Relaxed structures: KCoO2

One point defect at a time was put into KCoO2: O vacancy; Co vacancy. The perfect cell has 32 atoms. Its lattice was held, and the atoms relaxed.

KCoO2 (I-4), spin-polarized, relaxed in PBE (VASP):
{"group": "I-4", "cell": {"a": 5.764, "c": 7.278}, "sites": [["Co", "2b", 0, 0, 0.5], ["Co", "2c", 0, 0.5, 0.25], ["K", "2a", 0, 0, 0], ["K", "2d", 0, 0.5, 0.75], ["O", "8g", 0.1203, 0.7498, 0.3753]]}

A neutral O vacancy in KCoO2 (I-4), 32-atom cell, spin-polarized, relaxed in PBE (VASP):
31
Lattice="5.7642 -5.7642 0 5.7642 5.7642 0 0 5.7642 7.2778" pbc="T T T"
Co 8.594 2.908 0.035
K 5.79 0.002 0.09
Co 3.125 2.727 0.144
O 9.011 -1.33 0.576
O 3.62 -1.424 0.892
O 2.129 1.451 0.904
O 7.891 1.55 1.059
Co 2.91 0.004 1.817
Co 8.577 0.015 1.807
K 5.802 2.948 1.838
K 5.73 -2.931 1.883
O 7.163 -0.734 2.719
O 4.341 0.773 2.707
O 4.339 6.251 2.719
O 7.275 5.035 2.771
Co 5.748 0.012 3.639
K 8.684 2.811 3.59
K 2.857 2.912 3.602
Co 5.851 5.792 3.659
O 6.527 7.327 4.411
O 5.024 -1.411 4.562
O 6.513 1.452 4.577
O 5.417 4.458 4.904
Co 5.517 2.744 5.305
K 8.604 5.737 5.379
Co 5.801 8.682 5.425
K 2.92 5.728 5.471
O 4.381 7.869 6.313
O 4.213 2.118 6.358
O 7.18 9.405 6.396
K 11.478 5.77 7.251

A neutral Co vacancy in KCoO2 (I-4), 32-atom cell, spin-polarized, relaxed in PBE (VASP):
{"group": "I-4", "cell": {"a": 8.152, "c": 14.556}, "sites": [["Co", "2b", 0, 0, 0.5], ["Co", "2c", 0, 0.5, 0.25], ["Co", "2d", 0, 0.5, 0.75], ["Co", "8g", 0.2349, 0.2452, 0.6301], ["K", "4e", 0, 0, 0.2467], ["K", "4f", 0, 0.5, 0.0219], ["K", "8g", 0.2214, 0.2381, 0.888], ["O", "8g", 0.0558, 0.8244, 0.4305], ["O", "8g", 0.057, 0.3013, 0.7012], ["O", "8g", 0.0783, 0.319, 0.19], ["O", "8g", 0.0907, 0.7699, 0.9418]]}
